Computed properties of Cd4SbAsBr2 (I-4)

Cd4SbAsBr2 was built from Cd2AsI (I-42d) by replacing 50% of the As by Sb in an ordered pattern, then replacing I by Br.

HSE06: hybrid DFT (our DFT code), gave the structure
r2SCAN: meta-GGA DFT (our DFT code), relaxed for itself
r2SCAN+SOC: meta-GGA DFT (our DFT code), at the HSE06 geometry

Computing times, on virtual CPUs of a shared Intel Xeon server
Method | k-points | One run
HSE06 (our DFT code) | 3×3×3 | 2 min on 2 CPUs
r2SCAN (our DFT code) | 5×5×5 | 3.6 min on 1 CPU
v2-sregTM (VASP) | 5×5×5 | not given
r2SCAN+SOC (our DFT code) | 5×5×5 | 4.7 min on 2 CPUs
r2SCAN0 (VASP) | 3×3×3 | not given
One run is the wall time to compute the 8-atom cell from scratch, at fixed geometry with those k-points, plus any analysis of its bands, orbitals and charges, which differs between methods. Semilocal runs correct the energies, forces and stresses of HSE06 (our DFT code) for a coarse k-mesh, and a single run's time leaves them out.

The formation energy's elemental references include the Br2 molecule. The HSE06 k-mesh is coarse, which can put its gap about 0.05 eV off.

{"space_group": "I-4 (No. 82)", "abc_angstrom": [6.355, 6.355, 13.342], "angles": [90, 90, 90], "sites": [["Sb", "2c", 0, 0.5, 0.25], ["As", "2a", 0, 0, 0], ["Cd", "8g", 0.2614, 0.294, 0.3791], ["Br", "2d", 0.5, 0, 0.25], ["Br", "2b", 0, 0, 0.5]]}

Cd has 1 As at 2.57, 2 Br at 2.96 to 2.98 and 1 Sb at 2.73 Å.

Property | HSE06 | r2SCAN | r2SCAN+SOC
Band gap (eV) | 1.25 | 0.90 | 0.87
Formation energy (eV/atom) | −0.478 | −0.497 | n/a
Volume per atom (Å³) | 33.68 | 33.15 | n/a
Harmonic-mean electron mass (m_e) | n/a | 0.107 | n/a
Harmonic-mean hole mass (m_e) | n/a | 0.88 | n/a

In HSE06 the gap is indirect. r2SCAN0 typically makes a semiconductor's gap 0.7 eV too wide. The hybrid r2SCAN0 in the program VASP disagrees on the band gap, giving 2.07 eV. All-electron LDA in the program FLEUR disagrees on the band gap, giving 0.27 eV.

At 0 K, HSE06 finds no imaginary vibration at the zone centre.